Relaxed structures: Ga3PAsSb

In Ga3PAsSb, every As atom was replaced by N or Bi. Each began in the structure of Ga3PAsSb, and the atoms and the lattice relaxed within its symmetry.

Ga3PAsSb (P3m1), relaxed in LDA (CP2K):
{"group": "P3m1", "cell": {"a": 4.028, "c": 9.891}, "sites": [["As", "1c", "2/3", "1/3", 0.9073], ["Ga", "1a", 0, 0, 0.9874], ["Ga", "1b", "1/3", "2/3", 0.3537], ["Ga", "1c", "2/3", "1/3", 0.6603], ["P", "1b", "1/3", "2/3", 0.5897], ["Sb", "1a", 0, 0, 0.2516]]}

Ga3PNSb (P3m1), relaxed in PBEsol (VASP):
{"group": "P3m1", "cell": {"a": 3.761, "c": 9.589}, "sites": [["Ga", "1a", 0, 0, 0.9471], ["Ga", "1b", "1/3", "2/3", 0.3672], ["Ga", "1c", "2/3", "1/3", 0.6976], ["N", "1c", "2/3", "1/3", 0.9009], ["P", "1b", "1/3", "2/3", 0.6077], ["Sb", "1a", 0, 0, 0.2295]]}

Ga3PNSb (P3m1), relaxed in PBEsol+D3(BJ) (GPAW):
{"group": "P3m1", "cell": {"a": 3.738, "c": 9.57}, "sites": [["Ga", "1a", 0, 0, 0.9481], ["Ga", "1b", "1/3", "2/3", 0.3647], ["Ga", "1c", "2/3", "1/3", 0.6984], ["N", "1c", "2/3", "1/3", 0.9047], ["P", "1b", "1/3", "2/3", 0.6065], ["Sb", "1a", 0, 0, 0.2275]]}

Ga3PNSb (P3m1), relaxed in LDA (CP2K):
{"group": "P3m1", "cell": {"a": 3.743, "c": 9.491}, "sites": [["Ga", "1a", 0, 0, 0.9486], ["Ga", "1b", "1/3", "2/3", 0.3655], ["Ga", "1c", "2/3", "1/3", 0.6968], ["N", "1c", "2/3", "1/3", 0.9015], ["P", "1b", "1/3", "2/3", 0.6072], ["Sb", "1a", 0, 0, 0.2304]]}

Ga3PBiSb (P3m1), relaxed in PBEsol+D3(BJ) (GPAW):
{"group": "P3m1", "cell": {"a": 4.175, "c": 10.292}, "sites": [["Bi", "1c", "2/3", "1/3", 0.9053], ["Ga", "1a", 0, 0, 0.0081], ["Ga", "1b", "1/3", "2/3", 0.3519], ["Ga", "1c", "2/3", "1/3", 0.6424], ["P", "1b", "1/3", "2/3", 0.5814], ["Sb", "1a", 0, 0, 0.2608]]}

Ga3PBiSb (P3m1), relaxed in LDA (CP2K):
{"group": "P3m1", "cell": {"a": 4.177, "c": 10.276}, "sites": [["Bi", "1c", "2/3", "1/3", 0.9063], ["Ga", "1a", 0, 0, 0.0077], ["Ga", "1b", "1/3", "2/3", 0.3521], ["Ga", "1c", "2/3", "1/3", 0.6427], ["P", "1b", "1/3", "2/3", 0.5802], ["Sb", "1a", 0, 0, 0.261]]}
